Relaxed structures: Ta4InC2P

In Ta4InC2P, every In atom was replaced by Zn, Ga or Sn. Each began in the structure of Ta4InC2P, and the atoms and the lattice relaxed within its symmetry.

Ta4InC2P (P-6m2), relaxed in optB88-vdW (VASP):
{"group": "P-6m2", "cell": {"a": 3.253, "c": 12.907}, "sites": [["C", "2h", "1/3", "2/3", 0.2709], ["In", "1e", "2/3", "1/3", 0], ["P", "1b", 0, 0, 0.5], ["Ta", "2g", 0, 0, 0.1843], ["Ta", "2i", "2/3", "1/3", 0.3655]]}

Ta4InC2P (P-6m2), relaxed in MS-B86bl (VASP):
{"group": "P-6m2", "cell": {"a": 3.224, "c": 12.886}, "sites": [["C", "2h", "1/3", "2/3", 0.2714], ["In", "1e", "2/3", "1/3", 0], ["P", "1b", 0, 0, 0.5], ["Ta", "2g", 0, 0, 0.185], ["Ta", "2i", "2/3", "1/3", 0.3657]]}

Ta4InC2P (P-6m2), relaxed in LAK (VASP):
{"group": "P-6m2", "cell": {"a": 3.26, "c": 13.027}, "sites": [["C", "2h", "1/3", "2/3", 0.2731], ["In", "1e", "2/3", "1/3", 0], ["P", "1b", 0, 0, 0.5], ["Ta", "2g", 0, 0, 0.1871], ["Ta", "2i", "2/3", "1/3", 0.3672]]}

Ta4InC2P (P-6m2), relaxed in HSE06 (our DFT code):
{"group": "P-6m2", "cell": {"a": 3.221, "c": 12.874}, "sites": [["C", "2h", "1/3", "2/3", 0.2717], ["In", "1e", "2/3", "1/3", 0], ["P", "1b", 0, 0, 0.5], ["Ta", "2g", 0, 0, 0.1856], ["Ta", "2i", "2/3", "1/3", 0.3662]]}

Ta4InC2P (P-6m2), relaxed in HSEsol (our DFT code):
{"group": "P-6m2", "cell": {"a": 3.199, "c": 12.804}, "sites": [["C", "2h", "1/3", "2/3", 0.2712], ["In", "1e", "2/3", "1/3", 0], ["P", "1b", 0, 0, 0.5], ["Ta", "2g", 0, 0, 0.1847], ["Ta", "2i", "2/3", "1/3", 0.3659]]}

Ta4ZnC2P (P-6m2), relaxed in MS-B86bl (VASP):
{"group": "P-6m2", "cell": {"a": 3.206, "c": 12.449}, "sites": [["C", "2h", "1/3", "2/3", 0.2623], ["P", "1b", 0, 0, 0.5], ["Ta", "2g", 0, 0, 0.173], ["Ta", "2i", "2/3", "1/3", 0.3614], ["Zn", "1e", "2/3", "1/3", 0]]}

Ta4ZnC2P (P-6m2), relaxed in LAK (VASP):
{"group": "P-6m2", "cell": {"a": 3.234, "c": 12.617}, "sites": [["C", "2h", "1/3", "2/3", 0.2641], ["P", "1b", 0, 0, 0.5], ["Ta", "2g", 0, 0, 0.1748], ["Ta", "2i", "2/3", "1/3", 0.363], ["Zn", "1e", "2/3", "1/3", 0]]}

Ta4ZnC2P (P-6m2), relaxed in HSE06 (our DFT code):
{"group": "P-6m2", "cell": {"a": 3.202, "c": 12.503}, "sites": [["C", "2h", "1/3", "2/3", 0.264], ["P", "1b", 0, 0, 0.5], ["Ta", "2g", 0, 0, 0.1752], ["Ta", "2i", "2/3", "1/3", 0.3623], ["Zn", "1e", "2/3", "1/3", 0]]}

Ta4ZnC2P (P-6m2), relaxed in HSEsol (our DFT code):
{"group": "P-6m2", "cell": {"a": 3.183, "c": 12.407}, "sites": [["C", "2h", "1/3", "2/3", 0.2633], ["P", "1b", 0, 0, 0.5], ["Ta", "2g", 0, 0, 0.1739], ["Ta", "2i", "2/3", "1/3", 0.3619], ["Zn", "1e", "2/3", "1/3", 0]]}

Ta4GaC2P (P-6m2), relaxed in PBEsol (our DFT code):
{"group": "P-6m2", "cell": {"a": 3.193, "c": 12.36}, "sites": [["C", "2h", "1/3", "2/3", 0.2613], ["Ga", "1e", "2/3", "1/3", 0], ["P", "1b", 0, 0, 0.5], ["Ta", "2g", 0, 0, 0.1694], ["Ta", "2i", "2/3", "1/3", 0.3593]]}

Ta4GaC2P (P-6m2), relaxed in MS-B86bl (VASP):
{"group": "P-6m2", "cell": {"a": 3.207, "c": 12.405}, "sites": [["C", "2h", "1/3", "2/3", 0.2616], ["Ga", "1e", "2/3", "1/3", 0], ["P", "1b", 0, 0, 0.5], ["Ta", "2g", 0, 0, 0.1701], ["Ta", "2i", "2/3", "1/3", 0.3594]]}

Ta4GaC2P (P-6m2), relaxed in LAK (VASP):
{"group": "P-6m2", "cell": {"a": 3.246, "c": 12.477}, "sites": [["C", "2h", "1/3", "2/3", 0.2626], ["Ga", "1e", "2/3", "1/3", 0], ["P", "1b", 0, 0, 0.5], ["Ta", "2g", 0, 0, 0.1711], ["Ta", "2i", "2/3", "1/3", 0.3604]]}

Ta4GaC2P (P-6m2), relaxed in HSE06 (our DFT code):
{"group": "P-6m2", "cell": {"a": 3.212, "c": 12.351}, "sites": [["C", "2h", "1/3", "2/3", 0.2621], ["Ga", "1e", "2/3", "1/3", 0], ["P", "1b", 0, 0, 0.5], ["Ta", "2g", 0, 0, 0.1705], ["Ta", "2i", "2/3", "1/3", 0.3594]]}

Ta4GaC2P (P-6m2), relaxed in HSEsol (our DFT code):
{"group": "P-6m2", "cell": {"a": 3.192, "c": 12.278}, "sites": [["C", "2h", "1/3", "2/3", 0.2616], ["Ga", "1e", "2/3", "1/3", 0], ["P", "1b", 0, 0, 0.5], ["Ta", "2g", 0, 0, 0.1698], ["Ta", "2i", "2/3", "1/3", 0.3592]]}

Ta4SnC2P (P-6m2), relaxed in optB88-vdW (VASP):
{"group": "P-6m2", "cell": {"a": 3.29, "c": 12.656}, "sites": [["C", "2h", "1/3", "2/3", 0.2688], ["P", "1b", 0, 0, 0.5], ["Sn", "1e", "2/3", "1/3", 0], ["Ta", "2g", 0, 0, 0.1824], ["Ta", "2i", "2/3", "1/3", 0.3632]]}

Ta4SnC2P (P-6m2), relaxed in MS-B86bl (VASP):
{"group": "P-6m2", "cell": {"a": 3.255, "c": 12.641}, "sites": [["C", "2h", "1/3", "2/3", 0.2691], ["P", "1b", 0, 0, 0.5], ["Sn", "1e", "2/3", "1/3", 0], ["Ta", "2g", 0, 0, 0.1824], ["Ta", "2i", "2/3", "1/3", 0.3634]]}

Ta4SnC2P (P-6m2), relaxed in LAK (VASP):
{"group": "P-6m2", "cell": {"a": 3.296, "c": 12.738}, "sites": [["C", "2h", "1/3", "2/3", 0.2701], ["P", "1b", 0, 0, 0.5], ["Sn", "1e", "2/3", "1/3", 0], ["Ta", "2g", 0, 0, 0.1841], ["Ta", "2i", "2/3", "1/3", 0.3644]]}

Ta4SnC2P (P-6m2), relaxed in HSE06 (our DFT code):
{"group": "P-6m2", "cell": {"a": 3.262, "c": 12.568}, "sites": [["C", "2h", "1/3", "2/3", 0.269], ["P", "1b", 0, 0, 0.5], ["Sn", "1e", "2/3", "1/3", 0], ["Ta", "2g", 0, 0, 0.183], ["Ta", "2i", "2/3", "1/3", 0.3632]]}

Ta4SnC2P (P-6m2), relaxed in HSEsol (our DFT code):
{"group": "P-6m2", "cell": {"a": 3.241, "c": 12.499}, "sites": [["C", "2h", "1/3", "2/3", 0.2686], ["P", "1b", 0, 0, 0.5], ["Sn", "1e", "2/3", "1/3", 0], ["Ta", "2g", 0, 0, 0.1822], ["Ta", "2i", "2/3", "1/3", 0.363]]}
